Cubic Mg4La4ZnCd3In4 from first principles

This crystal was built from MgLaZnIn (F-43m) by replacing 75% of the Zn by Cd in an ordered pattern.

Structure relaxed by r2SCAN in our DFT code. Relaxed separately: PBEsol (our DFT code) and r2SCAN+D3(BJ)+SOC (our DFT code).

Computing times, on virtual CPUs of a shared AMD EPYC server
Method | k-points | One run
r2SCAN (our DFT code) | 3×3×3 | 52 s on 1 CPU
PBEsol (our DFT code) | 3×3×3 | 33 s on 1 CPU
r2SCAN+D3(BJ)+SOC (our DFT code) | 3×3×3 | 32 s on 4 CPUs
HSE06 (our DFT code) | 2×2×2 | 48 s on 2 CPUs
HSE06 (VASP) | 2×2×2 | not given
One run is the wall time to compute the 16-atom cell from scratch, at fixed geometry with those k-points, plus any analysis of its bands, orbitals and charges, which differs between methods. Semilocal runs correct the energies, forces and stresses of HSE06 (our DFT code) for a coarse k-mesh, and a single run's time leaves them out.

The crystal is cubic (P-43m). Its primitive cell in POSCAR format:
Mg4La4ZnCd3In4
1.0
-7.438 0 0
0 0 -7.438
0 -7.438 0
Mg Cd Zn In La
4 3 1 4 4
Direct
0.5011 0.5011 0.4989
0.5011 0.9989 0.0011
0.9989 0.5011 0.0011
0.9989 0.9989 0.4989
0.25 0.25 0.25
0.25 0.75 0.75
0.75 0.25 0.75
0.75 0.75 0.25
0.75 0.75 0.75
0.75 0.25 0.25
0.25 0.75 0.25
0.25 0.25 0.75
0.9946 0.9946 0.0054
0.9946 0.5054 0.4946
0.5054 0.9946 0.4946
0.5054 0.5054 0.0054

Property | Method and value
Formation energy (eV/atom) | r2SCAN gives −0.444, PBEsol gives −0.396, r2SCAN+D3(BJ)+SOC gives −0.447
Volume per atom (Å³) | r2SCAN gives 25.72, PBEsol gives 24.81, r2SCAN+D3(BJ)+SOC gives 25.14
Bulk modulus (GPa) | PBEsol gives 55
Shear modulus (GPa) | PBEsol gives 29
Debye temperature from elasticity (K) | PBEsol gives 244

It has no band gap in r2SCAN. It has none in HSE06 either. The machine-learned potential PET-MAD-S 1.6 disagrees on the Debye temperature from elasticity, giving 182 K. The hybrid PBE0 in our DFT code has no result, as it ends with partly filled bands, in which exact exchange at long range can trap a run.

At 0 K, PBEsol finds no imaginary vibration at the zone centre.